Relaxed structures: Co3PtAl4

In Co3PtAl4, every Pt atom was replaced by Ni, Ru, Rh or Ag. Each began in the structure of Co3PtAl4, and the atoms and the lattice relaxed within its symmetry.

Co3PtAl4 (Im-3m), spin-polarized, relaxed in PBEsol (VASP):
{"group": "Im-3m", "cell": {"a": 5.793}, "sites": [["Al", "8c", 0.25, 0.25, 0.25], ["Co", "6b", 0, 0, 0.5], ["Pt", "2a", 0, 0, 0]]}

Co3PtAl4 (Im-3m), spin-polarized, relaxed in MS-B86bl (VASP):
{"group": "Im-3m", "cell": {"a": 5.83}, "sites": [["Al", "8c", 0.25, 0.25, 0.25], ["Co", "6b", 0, 0, 0.5], ["Pt", "2a", 0, 0, 0]]}

Co3NiAl4 (Im-3m), spin-polarized, relaxed in PBEsol (VASP):
{"group": "Im-3m", "cell": {"a": 5.67}, "sites": [["Al", "8c", 0.25, 0.25, 0.25], ["Co", "6b", 0, 0, 0.5], ["Ni", "2a", 0, 0, 0]]}

Co3NiAl4 (Im-3m), spin-polarized, relaxed in MS-B86bl (VASP) (doubtful):
{"group": "Im-3m", "cell": {"a": 5.708}, "sites": [["Al", "8c", 0.25, 0.25, 0.25], ["Co", "6b", 0, 0, 0.5], ["Ni", "2a", 0, 0, 0]]}

Co3RuAl4 (Im-3m), relaxed in PBEsol (VASP):
{"group": "Im-3m", "cell": {"a": 5.737}, "sites": [["Al", "8c", 0.25, 0.25, 0.25], ["Co", "6b", 0, 0, 0.5], ["Ru", "2a", 0, 0, 0]]}

Co3RuAl4 (Im-3m), relaxed in r2SCAN (VASP):
{"group": "Im-3m", "cell": {"a": 5.74}, "sites": [["Al", "8c", 0.25, 0.25, 0.25], ["Co", "6b", 0, 0, 0.5], ["Ru", "2a", 0, 0, 0]]}

Co3RuAl4 (Im-3m), relaxed in MS-B86bl (VASP):
{"group": "Im-3m", "cell": {"a": 5.763}, "sites": [["Al", "8c", 0.25, 0.25, 0.25], ["Co", "6b", 0, 0, 0.5], ["Ru", "2a", 0, 0, 0]]}

Co3RhAl4 (Im-3m), relaxed in PBEsol (VASP):
{"group": "Im-3m", "cell": {"a": 5.736}, "sites": [["Al", "8c", 0.25, 0.25, 0.25], ["Co", "6b", 0, 0, 0.5], ["Rh", "2a", 0, 0, 0]]}

Co3RhAl4 (Im-3m), relaxed in r2SCAN (VASP):
{"group": "Im-3m", "cell": {"a": 5.738}, "sites": [["Al", "8c", 0.25, 0.25, 0.25], ["Co", "6b", 0, 0, 0.5], ["Rh", "2a", 0, 0, 0]]}

Co3RhAl4 (Im-3m), relaxed in MS-B86bl (VASP):
{"group": "Im-3m", "cell": {"a": 5.761}, "sites": [["Al", "8c", 0.25, 0.25, 0.25], ["Co", "6b", 0, 0, 0.5], ["Rh", "2a", 0, 0, 0]]}

Co3AgAl4 (Im-3m), spin-polarized, relaxed in r2SCAN (VASP) (doubtful):
{"group": "Im-3m", "cell": {"a": 5.868}, "sites": [["Ag", "2a", 0, 0, 0], ["Al", "8c", 0.25, 0.25, 0.25], ["Co", "6b", 0, 0, 0.5]]}

Co3AgAl4 (Im-3m), spin-polarized, relaxed in MS-B86bl (VASP) (doubtful):
{"group": "Im-3m", "cell": {"a": 5.889}, "sites": [["Ag", "2a", 0, 0, 0], ["Al", "8c", 0.25, 0.25, 0.25], ["Co", "6b", 0, 0, 0.5]]}

Co3NiAl4 (Im-3m), held on the lattice of Co3PtAl4, spin-polarized, relaxed in PBEsol (VASP):
{"group": "Im-3m", "cell": {"a": 5.793}, "sites": [["Al", "8c", 0.25, 0.25, 0.25], ["Co", "6b", 0, 0, 0.5], ["Ni", "2a", 0, 0, 0]]}

Co3NiAl4 (Im-3m), held on the lattice of Co3PtAl4, spin-polarized, relaxed in r2SCAN (VASP) (doubtful):
{"group": "Im-3m", "cell": {"a": 5.814}, "sites": [["Al", "8c", 0.25, 0.25, 0.25], ["Co", "6b", 0, 0, 0.5], ["Ni", "2a", 0, 0, 0]]}

Co3NiAl4 (Im-3m), held on the lattice of Co3PtAl4, spin-polarized, relaxed in MS-B86bl (VASP) (doubtful):
{"group": "Im-3m", "cell": {"a": 5.83}, "sites": [["Al", "8c", 0.25, 0.25, 0.25], ["Co", "6b", 0, 0, 0.5], ["Ni", "2a", 0, 0, 0]]}
